Computed properties of KNp2Te6 (Immm)

This crystal was derived from KNp2Se6 (Immm) by replacing Se by Te.

Method
The geometry is from PBEsol (VASP, 450 eV cutoff) under symmetry constraints. Single-point runs followed with PBEsol+SOC (VASP).

Computing times, on virtual CPUs of a shared AMD EPYC server
Method | k-points | One run
PBEsol (VASP) | 8×8×8 | not given
PBEsol+SOC (VASP) | 8×8×8 | not given
r2SCAN (our DFT code) | 8×8×8 | 67 s on 12 CPUs
HISS (our DFT code) | 4×4×4 | 11 min on 12 CPUs
HSE06 (our DFT code) | 4×4×4 | 3.7 min on 12 CPUs
One run is the wall time to compute the 9-atom cell from scratch, at fixed geometry with those k-points, plus any analysis of its bands, orbitals and charges, which differs between methods.

In compounds of U, Np and Pu the orbital moment opposes the spin and is usually the larger, so a spin moment doesn't compare with a measured moment. Several 5f metals to which DFT gives moments, such as δ-Pu and UAl2, really have no magnetic order. Spin-orbit coupling is strong in a 5f shell, and a method leaves it out unless its name or settings say otherwise. PBEsol: Without a Hubbard U, the 5f levels lie too near the Fermi level, and PBEsol's volumes for magnetic 5f compounds are typically 4 to 5% below the measured ones. PBEsol+SOC: Without a Hubbard U, the 5f levels lie too near the Fermi level. The spins were started parallel, and another order may lie lower.

Structure
The crystal is orthorhombic (Immm). Its primitive cell in JSON:
{"lattice_angstrom": [[4.2182, 0.0, 0.0], [0.0, 5.9743, 0.0], [2.1091, -2.9871, 11.5611]], "species": ["K", "Te", "Te", "Te", "Te", "Te", "Te", "Np", "Np"], "fractional": [[0.0, 0.0, 0.0], [0.2221, 0.7779, 0.5558], [0.7779, 0.2221, 0.4442], [0.3935, 0.8525, 0.2131], [0.6065, 0.1475, 0.7869], [0.6065, 0.6395, 0.7869], [0.3935, 0.3605, 0.2131], [0.8177, 0.6823, 0.3645], [0.1823, 0.3177, 0.6355]]}

Properties
Method | Formation energy (eV/atom) | Spin moment per atom (μB) | Volume per atom (Å³)
PBEsol | −0.540 | 0.72 | 32.37
PBEsol+SOC | n/a | 0.65 | n/a

It has no band gap in PBEsol, and the states at the Fermi level are mainly Np f. r2SCAN in our DFT code disagrees on the formation energy, giving −1.057 eV/atom. r2SCAN-L in the program VASP has no result, as it failed a test of convergence.

Stability
At 0 K, the machine-learned potential SevenNet-l3i5 finds no imaginary vibration in a supercell of 72 atoms.